Relaxed structures: LiScTl2F6

In LiScTl2F6, one F atom in 18 was replaced by O or Cl. All runs used one cell of 30 atoms, in which the atoms and the lattice relaxed.

LiScTl2F6 (Fm-3m), relaxed in HSE06:
{"group": "Fm-3m", "cell": {"a": 8.44}, "sites": [["F", "24e", 0, 0, 0.2593], ["Li", "4a", 0, 0, 0], ["Sc", "4b", 0, 0, 0.5], ["Tl", "8c", 0.25, 0.25, 0.25]]}

LiScTl2F6 (Fm-3m), relaxed in PBEsol:
{"group": "Fm-3m", "cell": {"a": 8.308}, "sites": [["F", "24e", 0, 0, 0.2563], ["Li", "4a", 0, 0, 0], ["Sc", "4b", 0, 0, 0.5], ["Tl", "8c", 0.25, 0.25, 0.25]]}

LiScTl2F6 (Fm-3m), relaxed in r2SCAN+rVV10:
{"group": "Fm-3m", "cell": {"a": 8.269}, "sites": [["F", "24e", 0, 0, 0.2549], ["Li", "4a", 0, 0, 0], ["Sc", "4b", 0, 0, 0.5], ["Tl", "8c", 0.25, 0.25, 0.25]]}

O substituting for F in LiScTl2F6 (Fm-3m), 1 in 18, spin-polarized, relaxed in HSE06:
{"group": "Fmm2", "cell": {"a": 8.307, "b": 24.518, "c": 8.908}, "sites": [["F", "4a", 0, 0, 0.6034], ["F", "8c", 0, 0.0825, 0.8352], ["F", "8c", 0, 0.0837, 0.3387], ["F", "8c", 0, 0.1661, 0.1131], ["F", "8c", 0, 0.1663, 0.5693], ["F", "8c", 0, 0.2493, 0.3373], ["F", "8d", 0.2442, 0, 0.829], ["F", "16e", 0.2444, 0.1662, 0.3373], ["Li", "4a", 0, 0, 0.3165], ["Li", "8c", 0, 0.1667, 0.8147], ["O", "4a", 0, 0, 0.0702], ["Sc", "4a", 0, 0, 0.829], ["Sc", "8c", 0, 0.1664, 0.3382], ["Tl", "8b", 0.25, 0.25, 0.0828], ["Tl", "16e", 0.2439, 0.0815, 0.0788]]}

O substituting for F in LiScTl2F6 (Fm-3m), 1 in 18, spin-polarized, relaxed in PBEsol:
{"group": "Fmm2", "cell": {"a": 8.121, "b": 24.341, "c": 8.608}, "sites": [["F", "4a", 0, 0, 0.5907], ["F", "8c", 0, 0.0829, 0.825], ["F", "8c", 0, 0.0831, 0.3404], ["F", "8c", 0, 0.1642, 0.1057], ["F", "8c", 0, 0.1665, 0.5764], ["F", "8c", 0, 0.2489, 0.3362], ["F", "8d", 0.2494, 0, 0.8263], ["F", "16e", 0.2483, 0.1655, 0.3379], ["Li", "4a", 0, 0, 0.3275], ["Li", "8c", 0, 0.1656, 0.816], ["O", "4a", 0, 0, 0.0693], ["Sc", "4a", 0, 0, 0.8295], ["Sc", "8c", 0, 0.1658, 0.3406], ["Tl", "8b", 0.25, 0.25, 0.0854], ["Tl", "16e", 0.2331, 0.0783, 0.0819]]}

O substituting for F in LiScTl2F6 (Fm-3m), 1 in 18, spin-polarized, relaxed in r2SCAN:
{"group": "Fmm2", "cell": {"a": 8.249, "b": 24.564, "c": 8.54}, "sites": [["F", "4a", 0, 0, 0.5886], ["F", "8c", 0, 0.0824, 0.8303], ["F", "8c", 0, 0.0839, 0.3382], ["F", "8c", 0, 0.1657, 0.1003], ["F", "8c", 0, 0.1663, 0.5761], ["F", "8c", 0, 0.2489, 0.336], ["F", "8d", 0.2461, 0, 0.8275], ["F", "16e", 0.2459, 0.1659, 0.3359], ["Li", "4a", 0, 0, 0.3302], ["Li", "8c", 0, 0.1663, 0.8239], ["O", "4a", 0, 0, 0.0742], ["Sc", "4a", 0, 0, 0.8277], ["Sc", "8c", 0, 0.1663, 0.3376], ["Tl", "8b", 0.25, 0.25, 0.0849], ["Tl", "16e", 0.2413, 0.0808, 0.0816]]}

O substituting for F in LiScTl2F6 (Fm-3m), 1 in 18, spin-polarized, relaxed in r2SCAN+rVV10:
{"group": "Fmm2", "cell": {"a": 8.189, "b": 24.442, "c": 8.427}, "sites": [["F", "4a", 0, 0, 0.5859], ["F", "8c", 0, 0.0827, 0.8288], ["F", "8c", 0, 0.0837, 0.3383], ["F", "8c", 0, 0.1657, 0.0962], ["F", "8c", 0, 0.1662, 0.5778], ["F", "8c", 0, 0.2491, 0.3356], ["F", "8d", 0.2474, 0, 0.828], ["F", "16e", 0.2472, 0.1658, 0.3353], ["Li", "4a", 0, 0, 0.3313], ["Li", "8c", 0, 0.1662, 0.8273], ["O", "4a", 0, 0, 0.0764], ["Sc", "4a", 0, 0, 0.8284], ["Sc", "8c", 0, 0.1663, 0.3371], ["Tl", "8b", 0.25, 0.25, 0.0852], ["Tl", "16e", 0.2414, 0.0806, 0.0821]]}

Cl substituting for F in LiScTl2F6 (Fm-3m), 1 in 18, relaxed in HSE06:
{"group": "Fmm2", "cell": {"a": 8.425, "b": 25.007, "c": 9.051}, "sites": [["Cl", "4a", 0, 0, 0.0935], ["F", "4a", 0, 0, 0.5872], ["F", "8c", 0, 0.0813, 0.8144], ["F", "8c", 0, 0.0887, 0.3557], ["F", "8c", 0, 0.1666, 0.1186], ["F", "8c", 0, 0.1724, 0.569], ["F", "8c", 0, 0.2496, 0.8344], ["F", "8d", 0.2357, 0, 0.8353], ["F", "16e", 0.2419, 0.1691, 0.3367], ["Li", "4a", 0, 0, 0.3701], ["Li", "8c", 0, 0.1705, 0.7999], ["Sc", "4a", 0, 0, 0.8087], ["Sc", "8c", 0, 0.169, 0.3391], ["Tl", "8b", 0.25, 0.25, 0.0796], ["Tl", "16e", 0.2473, 0.0887, 0.0755]]}

Cl substituting for F in LiScTl2F6 (Fm-3m), 1 in 18, relaxed in PBEsol:
{"group": "Fmm2", "cell": {"a": 8.254, "b": 24.677, "c": 8.88}, "sites": [["Cl", "4a", 0, 0, 0.0957], ["F", "4a", 0, 0, 0.5868], ["F", "8c", 0, 0.0823, 0.8178], ["F", "8c", 0, 0.0874, 0.3526], ["F", "8c", 0, 0.1665, 0.1108], ["F", "8c", 0, 0.1717, 0.5692], ["F", "8c", 0, 0.2496, 0.8335], ["F", "8d", 0.24, 0, 0.8383], ["F", "16e", 0.246, 0.1684, 0.3349], ["Li", "4a", 0, 0, 0.3687], ["Li", "8c", 0, 0.1683, 0.8079], ["Sc", "4a", 0, 0, 0.8109], ["Sc", "8c", 0, 0.1686, 0.3368], ["Tl", "8b", 0.25, 0.25, 0.0804], ["Tl", "16e", 0.2492, 0.0886, 0.0759]]}

Cl substituting for F in LiScTl2F6 (Fm-3m), 1 in 18, relaxed in r2SCAN:
{"group": "Fmm2", "cell": {"a": 8.312, "b": 24.778, "c": 8.881}, "sites": [["Cl", "4a", 0, 0, 0.0961], ["F", "4a", 0, 0, 0.5861], ["F", "8c", 0, 0.0823, 0.8176], ["F", "8c", 0, 0.0877, 0.3519], ["F", "8c", 0, 0.1668, 0.1099], ["F", "8c", 0, 0.1716, 0.5693], ["F", "8c", 0, 0.2494, 0.8333], ["F", "8d", 0.2393, 0, 0.8371], ["F", "16e", 0.2452, 0.1686, 0.3344], ["Li", "4a", 0, 0, 0.3684], ["Li", "8c", 0, 0.1685, 0.8094], ["Sc", "4a", 0, 0, 0.8114], ["Sc", "8c", 0, 0.1687, 0.3365], ["Tl", "8b", 0.25, 0.25, 0.0811], ["Tl", "16e", 0.2497, 0.0888, 0.5771]]}

Cl substituting for F in LiScTl2F6 (Fm-3m), 1 in 18, relaxed in r2SCAN+rVV10:
{"group": "Fmm2", "cell": {"a": 8.239, "b": 24.643, "c": 8.773}, "sites": [["Cl", "4a", 0, 0, 0.0975], ["F", "4a", 0, 0, 0.5852], ["F", "8c", 0, 0.0827, 0.8197], ["F", "8c", 0, 0.0872, 0.3495], ["F", "8c", 0, 0.1669, 0.1051], ["F", "8c", 0, 0.1713, 0.5698], ["F", "8c", 0, 0.2493, 0.8327], ["F", "8d", 0.2413, 0, 0.838], ["F", "16e", 0.2469, 0.1685, 0.3335], ["Li", "4a", 0, 0, 0.368], ["Li", "8c", 0, 0.168, 0.8145], ["Sc", "4a", 0, 0, 0.8125], ["Sc", "8c", 0, 0.1686, 0.3352], ["Tl", "8b", 0.25, 0.25, 0.0813], ["Tl", "16e", 0.2488, 0.0887, 0.5779]]}
